Crystal record: MgAgBi (F-43m)

This crystal was built from MgAgSb (F-43m) by replacing Sb by Bi.

VASP relaxed the cell in PBEsol, with PBE PAW potentials (Mg, Ag, Bi_d), a 450 eV cutoff, Gaussian smearing of 0.1 eV. A copy was also relaxed with the machine-learned potential PET-OMAD-S and LDA (ABINIT).

Computing times, on virtual CPUs of a shared Intel Xeon server
Method | k-points | One run
PBEsol (VASP) | 10×10×10 | not given
LDA (ABINIT) | 10×10×10 | 3.2 min on 2 CPUs
r2SCAN (VASP) | 10×10×10 | not given
PET-OMAD-S | n/a | under 1 s on 1 CPU
One run is the wall time to compute the 3-atom cell from scratch, at fixed geometry with those k-points, plus any analysis of its bands, orbitals and charges, which differs between methods.

The thermal expansion is from quasi-harmonic theory to first order, for the perfect crystal. Against 85 measured crystals, PBEsol's mean coefficient was typically 8% off in insulators and 12% in metals, mostly too low, and one time in ten a quarter off or more. The phonons were computed in supercells, with k-meshes of their own and a smearing of 0.3 eV. The learned potential's expansion is only a rough guide: typically 10% off PBEsol's, and at times a third or more. A metal's electrons add a small part, which the learned potential leaves out. The heat capacity is that of harmonic phonons and any free electrons at the static lattice, with the work of expansion. Against 97 measured crystals, PBEsol's heat capacity was typically 1.5% off, and one time in ten 5% or more.

data_MgAgBi
_symmetry_space_group_name_H-M 'F-43m'
_symmetry_Int_Tables_number 216
_cell_length_a 6.634
_cell_length_b 6.634
_cell_length_c 6.634
_cell_angle_alpha 90
_cell_angle_beta 90
_cell_angle_gamma 90
loop_
_atom_site_label
_atom_site_fract_x
_atom_site_fract_y
_atom_site_fract_z
Mg1 0 0 0.5
Ag1 0.25 0.25 0.25
Bi1 0 0 0

Property | PBEsol | PET-OMAD-S | LDA
Formation energy (eV/atom) | −0.153 | −0.153 | −0.171
Volume per atom (Å³) | 24.33 | 24.33 | 23.55
Mean linear thermal expansion coefficient at 300 K (10⁻⁶/K) | 16.8 | 21.9 | n/a
Heat capacity at constant pressure at 300 K (J/(K·mol of atoms)) | 25.0 | 25.3 | n/a

It has no band gap in PBEsol.

At 0 K, PBEsol finds no imaginary vibration at the zone centre.